Relaxed structures: LaCuAl3

In LaCuAl3, every Cu atom was replaced by Pd, Ag, Pt or Hg. Each began in the structure of LaCuAl3, and the atoms and the lattice relaxed within its symmetry.

LaCuAl3 (I4mm), relaxed in rev-vdW-DF2 (VASP):
{"group": "I4mm", "cell": {"a": 4.277, "c": 10.693}, "sites": [["Al", "2a", 0, 0, 0.5987], ["Al", "4b", 0, 0.5, 0.2549], ["Cu", "2a", 0, 0, 0.3718], ["La", "2a", 0, 0, 0.0037]]}

LaCuAl3 (I4mm), relaxed in PBEsol (SIESTA):
{"group": "I4mm", "cell": {"a": 4.249, "c": 10.667}, "sites": [["Al", "2a", 0, 0, 0.5987], ["Al", "4b", 0, 0.5, 0.2547], ["Cu", "2a", 0, 0, 0.3728], ["La", "2a", 0, 0, 0.0032]]}

LaPdAl3 (I4mm), relaxed in rev-vdW-DF2 (VASP):
{"group": "I4mm", "cell": {"a": 4.35, "c": 10.76}, "sites": [["Al", "2a", 0, 0, 0.5998], ["Al", "4b", 0, 0.5, 0.2534], ["La", "2a", 0, 0, 0.0081], ["Pd", "2a", 0, 0, 0.3693]]}

LaPdAl3 (I4mm), relaxed in r2SCAN (our DFT code):
{"group": "I4mm", "cell": {"a": 4.353, "c": 10.79}, "sites": [["Al", "2a", 0, 0, 0.5999], ["Al", "4b", 0, 0.5, 0.2534], ["La", "2a", 0, 0, 0.0086], ["Pd", "2a", 0, 0, 0.3687]]}

LaAgAl3 (I4mm), relaxed in rev-vdW-DF2 (VASP):
{"group": "I4mm", "cell": {"a": 4.353, "c": 11.066}, "sites": [["Ag", "2a", 0, 0, 0.3751], ["Al", "2a", 0, 0, 0.6039], ["Al", "4b", 0, 0.5, 0.2483], ["La", "2a", 0, 0, 0.0084]]}

LaPtAl3 (I4mm), relaxed in rev-vdW-DF2 (VASP):
{"group": "I4mm", "cell": {"a": 4.356, "c": 10.723}, "sites": [["Al", "2a", 0, 0, 0.5987], ["Al", "4b", 0, 0.5, 0.254], ["La", "2a", 0, 0, 0.0082], ["Pt", "2a", 0, 0, 0.3691]]}

LaPtAl3 (I4mm), relaxed in PBEsol (SIESTA):
{"group": "I4mm", "cell": {"a": 4.332, "c": 10.72}, "sites": [["Al", "2a", 0, 0, 0.5994], ["Al", "4b", 0, 0.5, 0.2536], ["La", "2a", 0, 0, 0.0074], ["Pt", "2a", 0, 0, 0.37]]}

LaHgAl3 (I4mm), relaxed in rev-vdW-DF2 (VASP):
{"group": "I4mm", "cell": {"a": 4.421, "c": 11.148}, "sites": [["Al", "2a", 0, 0, 0.6121], ["Al", "4b", 0, 0.5, 0.2439], ["Hg", "2a", 0, 0, 0.3818], ["La", "2a", 0, 0, 0.0023]]}

LaAgAl3 (I4mm), held on the lattice of LaCuAl3, relaxed in PBE (our DFT code):
{"group": "I4mm", "cell": {"a": 4.294, "c": 10.737}, "sites": [["Ag", "2a", 0, 0, 0.3745], ["Al", "2a", 0, 0, 0.6048], ["Al", "4b", 0, 0.5, 0.248], ["La", "2a", 0, 0, 0.0086]]}

LaAgAl3 (I4mm), held on the lattice of LaCuAl3, relaxed in rev-vdW-DF2 (VASP):
{"group": "I4mm", "cell": {"a": 4.277, "c": 10.693}, "sites": [["Ag", "2a", 0, 0, 0.3747], ["Al", "2a", 0, 0, 0.6048], ["Al", "4b", 0, 0.5, 0.2483], ["La", "2a", 0, 0, 0.0079]]}

LaAgAl3 (I4mm), held on the lattice of LaCuAl3, relaxed in r2SCAN (our DFT code):
{"group": "I4mm", "cell": {"a": 4.279, "c": 10.701}, "sites": [["Ag", "2a", 0, 0, 0.3742], ["Al", "2a", 0, 0, 0.6048], ["Al", "4b", 0, 0.5, 0.2483], ["La", "2a", 0, 0, 0.0084]]}
